Relaxed structures: In2SnSe

Films of In2SnSe with (110) faces were cut to different thicknesses. Each has the bulk's composition, and bare surfaces. Indices refer to the conventional cell of the ordered crystal (I-42d). The in-plane lattice was held at the bulk's, and all atoms relaxed.

The (110) surface of In2SnSe (I-42d), 4.5 Å film, relaxed in r2SCAN (VASP):
8
Lattice="7.9268 -0.0136 0 -2.78 7.4233 0 0 0 15.2677" pbc="T T F"
Sn 2.62 3.498 5.767
Se -2.472 7.282 6.849
In 4.846 4.658 7.106
In 2.624 1.241 7.513
In 1.234 4.953 7.755
In 6.236 0.946 8.161
Se -1.082 3.57 8.418
Sn 1.23 7.21 9.501

The (110) surface of In2SnSe (I-42d), 4.5 Å film, relaxed in PBEsol (GPAW):
8
Lattice="7.8458 0 0 -2.739 7.3521 0 0 0 15.2677" pbc="T T F"
Sn 2.599 3.462 5.764
Se -2.431 7.222 6.823
In 4.796 4.628 7.115
In 2.604 1.23 7.516
In 1.235 4.907 7.752
In 6.165 0.952 8.153
Se -1.062 3.546 8.445
Sn 1.229 7.138 9.504

The (110) surface of In2SnSe (I-42d), 6.7 Å film, relaxed in r2SCAN (VASP):
12
Lattice="7.9268 -0.0136 0 -2.78 7.4233 0 0 0 17.5056" pbc="T T F"
Sn 2.32 3.668 5.714
Se -2.638 7.303 6.834
In 2.584 1.106 6.895
In 4.783 4.649 6.917
In 1.429 4.455 8.378
Se -1.261 3.622 8.753
Sn 1.436 7.241 8.753
In 6.824 0.796 9.127
In 2.44 0.897 10.611
In 5.033 5.01 10.589
Se 2.735 3.614 10.671
Sn -0.054 0.251 11.792

The (110) surface of In2SnSe (I-42d), 6.7 Å film, relaxed in PBEsol (GPAW):
12
Lattice="7.8458 0 0 -2.739 7.3521 0 0 0 17.5056" pbc="T T F"
Sn 2.296 3.645 5.759
Se -2.6 7.288 6.768
In 2.578 1.098 6.945
In 4.698 4.665 6.991
In 1.443 4.345 8.428
Se -1.248 3.592 8.753
Sn 1.487 7.142 8.753
In 6.832 0.807 9.078
In 4.929 4.997 10.515
In 2.424 0.877 10.561
Se 2.662 3.569 10.738
Sn -0.061 0.252 11.746

The (110) surface of In2SnSe (I-42d), 9.0 Å film, relaxed in r2SCAN (VASP):
16
Lattice="7.9268 -0.0136 0 -2.78 7.4233 0 0 0 19.7436" pbc="T T F"
Sn 2.313 3.787 5.945
Se -2.608 7.331 6.464
In 2.495 1.169 7.007
In 4.769 4.758 7.107
In 1.374 4.528 8.572
In 6.793 0.827 8.652
Se -1.289 3.628 8.761
Sn 1.386 7.331 8.82
Sn -2.578 7.337 10.924
Se 2.674 3.621 10.983
In 2.83 0.834 11.092
In 5.338 4.521 11.172
In 0.806 4.765 12.637
In 6.458 1.162 12.736
Se 1.356 7.324 13.28
Sn 6.276 3.78 13.799

The (110) surface of In2SnSe (I-42d), 9.0 Å film, relaxed in PBEsol (GPAW):
16
Lattice="7.8458 0 0 -2.739 7.3521 0 0 0 19.7436" pbc="T T F"
Sn 2.253 3.757 6.023
Se -2.543 7.271 6.421
In 2.474 1.166 7.111
In 4.673 4.774 7.17
In 6.77 0.833 8.606
Se -1.283 3.581 8.741
In 1.363 4.455 8.652
Sn 1.428 7.247 8.882
Sn -2.495 7.247 10.861
Se 2.64 3.581 11.003
In 2.847 0.833 11.138
In 5.286 4.455 11.091
In 6.396 1.166 12.632
In 0.75 4.774 12.573
Se 1.38 7.271 13.323
Sn 6.176 3.757 13.721
